Relaxed structures: Ge3SiO8

One point defect at a time was put into Ge3SiO8: Si vacancy; Ge-on-Si antisite; Ge vacancy (site 1 of 2). The perfect cell has 48 atoms. Its lattice was held, and the atoms relaxed.

A neutral Si vacancy in Ge3SiO8 (C2/m), 48-atom cell, spin-polarized, relaxed in r2SCAN:
{"group": "C2/m", "cell": {"a": 8.714, "b": 11.287, "c": 8.695, "beta": 90.19}, "sites": [["Ge", "2a", 0, 0, 0], ["Ge", "2b", 0, 0.5, 0], ["Ge", "4h", 0, 0.2515, 0.5], ["Ge", "8j", 0.2444, 0.374, 0.754], ["Ge", "8j", 0.2498, 0.1217, 0.7483], ["O", "4i", 0.1484, 0.5, 0.651], ["O", "4i", 0.1512, 0.5, 0.1441], ["O", "4i", 0.1524, 0, 0.6575], ["O", "4i", 0.1586, 0, 0.1485], ["O", "8j", 0.0931, 0.382, 0.4047], ["O", "8j", 0.0939, 0.3672, 0.9052], ["O", "8j", 0.0958, 0.131, 0.9067], ["O", "8j", 0.0969, 0.1304, 0.392], ["O", "8j", 0.1469, 0.2507, 0.1521], ["O", "8j", 0.1523, 0.2473, 0.6502], ["Si", "2d", 0, 0.5, 0.5], ["Si", "4g", 0, 0.2483, 0]]}

A neutral Si vacancy in Ge3SiO8 (C2/m), 48-atom cell, spin-polarized, relaxed in PBEsol:
{"group": "C2/m", "cell": {"a": 8.75, "b": 11.339, "c": 8.719, "beta": 90.19}, "sites": [["Ge", "2a", 0, 0, 0], ["Ge", "2b", 0, 0.5, 0], ["Ge", "4h", 0, 0.2464, 0.5], ["Ge", "8j", 0.2493, 0.3767, 0.2505], ["Ge", "8j", 0.2497, 0.1256, 0.2497], ["O", "4i", 0.1469, 0.5, 0.6517], ["O", "4i", 0.1518, 0, 0.6556], ["O", "4i", 0.1533, 0.5, 0.1443], ["O", "4i", 0.1584, 0, 0.1471], ["O", "8j", 0.0936, 0.3819, 0.405], ["O", "8j", 0.094, 0.131, 0.9051], ["O", "8j", 0.094, 0.3681, 0.9037], ["O", "8j", 0.0984, 0.1303, 0.3951], ["O", "8j", 0.1482, 0.2518, 0.1467], ["O", "8j", 0.1548, 0.2485, 0.6513], ["Si", "2d", 0, 0.5, 0.5], ["Si", "4g", 0, 0.25, 0]]}

A neutral Ge-on-Si antisite in Ge3SiO8 (C2/m), 48-atom cell, relaxed in r2SCAN:
{"group": "C2/m", "cell": {"a": 8.714, "b": 11.287, "c": 8.695, "beta": 90.19}, "sites": [["Ge", "2a", 0, 0, 0], ["Ge", "2b", 0, 0.5, 0], ["Ge", "2c", 0, 0, 0.5], ["Ge", "4h", 0, 0.2523, 0.5], ["Ge", "8j", 0.2485, 0.3745, 0.7513], ["Ge", "8j", 0.2485, 0.3744, 0.2477], ["O", "4i", 0.1474, 0.5, 0.6509], ["O", "4i", 0.1506, 0, 0.6572], ["O", "4i", 0.155, 0.5, 0.1473], ["O", "4i", 0.1559, 0, 0.1503], ["O", "8j", 0.0942, 0.3691, 0.9046], ["O", "8j", 0.0944, 0.3816, 0.4043], ["O", "8j", 0.0949, 0.1307, 0.9055], ["O", "8j", 0.0976, 0.1256, 0.402], ["O", "8j", 0.1468, 0.2502, 0.1494], ["O", "8j", 0.1555, 0.2495, 0.651], ["Si", "2d", 0, 0.5, 0.5], ["Si", "4g", 0, 0.2497, 0]]}

A neutral Ge-on-Si antisite in Ge3SiO8 (C2/m), 48-atom cell, relaxed in PBEsol:
{"group": "C2/m", "cell": {"a": 8.75, "b": 11.339, "c": 8.719, "beta": 90.19}, "sites": [["Ge", "2a", 0, 0, 0], ["Ge", "2b", 0, 0.5, 0], ["Ge", "2c", 0, 0, 0.5], ["Ge", "4h", 0, 0.2523, 0.5], ["Ge", "8j", 0.2484, 0.3745, 0.7514], ["Ge", "8j", 0.2485, 0.3744, 0.2476], ["O", "4i", 0.1476, 0.5, 0.6508], ["O", "4i", 0.1509, 0, 0.6574], ["O", "4i", 0.1557, 0.5, 0.1467], ["O", "4i", 0.1566, 0, 0.1499], ["O", "8j", 0.0936, 0.3689, 0.9045], ["O", "8j", 0.0938, 0.3818, 0.4041], ["O", "8j", 0.0944, 0.131, 0.9054], ["O", "8j", 0.0971, 0.1256, 0.4017], ["O", "8j", 0.1469, 0.2501, 0.1493], ["O", "8j", 0.1562, 0.2495, 0.6505], ["Si", "2d", 0, 0.5, 0.5], ["Si", "4g", 0, 0.2497, 0]]}

A neutral Ge vacancy (site 1 of 2) in Ge3SiO8 (C2/m), 48-atom cell, spin-polarized, relaxed in r2SCAN:
{"group": "P-1", "cell": {"a": 7.13, "b": 7.13, "c": 8.695, "alpha": 90.11, "beta": 90.11, "gamma": 104.66}, "sites": [["Ge", "1b", 0, 0, 0.5], ["Ge", "1e", 0.5, 0.5, 0], ["Ge", "1h", 0.5, 0.5, 0.5], ["Ge", "2i", 0.1226, 0.3699, 0.243], ["Ge", "2i", 0.2345, 0.7492, 0.9999], ["Ge", "2i", 0.2487, 0.7486, 0.4986], ["Ge", "2i", 0.3786, 0.1299, 0.7515], ["O", "2i", 0.0182, 0.7709, 0.4027], ["O", "2i", 0.0254, 0.7771, 0.9023], ["O", "2i", 0.0911, 0.6062, 0.1604], ["O", "2i", 0.1011, 0.5903, 0.6538], ["O", "2i", 0.1415, 0.1625, 0.8373], ["O", "2i", 0.1625, 0.1463, 0.3438], ["O", "2i", 0.2174, 0.9693, 0.6029], ["O", "2i", 0.2658, 0.9921, 0.0964], ["O", "2i", 0.2682, 0.5171, 0.9022], ["O", "2i", 0.2791, 0.529, 0.3993], ["O", "2i", 0.3419, 0.3537, 0.6536], ["O", "2i", 0.3572, 0.3442, 0.1593], ["O", "2i", 0.4021, 0.9121, 0.3494], ["O", "2i", 0.4097, 0.8991, 0.8442], ["O", "2i", 0.4668, 0.7195, 0.0978], ["O", "2i", 0.4769, 0.7285, 0.5975], ["Si", "2i", 0.127, 0.3808, 0.7483], ["Si", "2i", 0.3798, 0.1307, 0.2566]]}

A neutral Ge vacancy (site 1 of 2) in Ge3SiO8 (C2/m), 48-atom cell, spin-polarized, relaxed in PBEsol:
{"group": "P-1", "cell": {"a": 7.161, "b": 7.161, "c": 8.719, "alpha": 90.12, "beta": 90.12, "gamma": 104.68}, "sites": [["Ge", "1b", 0, 0, 0.5], ["Ge", "1e", 0.5, 0.5, 0], ["Ge", "1h", 0.5, 0.5, 0.5], ["Ge", "2i", 0.1217, 0.3705, 0.2453], ["Ge", "2i", 0.2377, 0.7558, 0.0028], ["Ge", "2i", 0.2497, 0.7494, 0.4989], ["Ge", "2i", 0.3722, 0.1289, 0.7536], ["O", "2i", 0.0199, 0.771, 0.4019], ["O", "2i", 0.0287, 0.7809, 0.8985], ["O", "2i", 0.0879, 0.6039, 0.1579], ["O", "2i", 0.1011, 0.5879, 0.6532], ["O", "2i", 0.1489, 0.1681, 0.8403], ["O", "2i", 0.1637, 0.1487, 0.346], ["O", "2i", 0.2172, 0.9682, 0.6016], ["O", "2i", 0.2555, 0.9867, 0.1027], ["O", "2i", 0.2699, 0.5209, 0.902], ["O", "2i", 0.2799, 0.5306, 0.3978], ["O", "2i", 0.3422, 0.355, 0.6516], ["O", "2i", 0.3545, 0.341, 0.1579], ["O", "2i", 0.4048, 0.9121, 0.3486], ["O", "2i", 0.4053, 0.898, 0.8439], ["O", "2i", 0.4655, 0.718, 0.0995], ["O", "2i", 0.4775, 0.7295, 0.599], ["Si", "2i", 0.1284, 0.3775, 0.7499], ["Si", "2i", 0.3777, 0.1258, 0.2528]]}
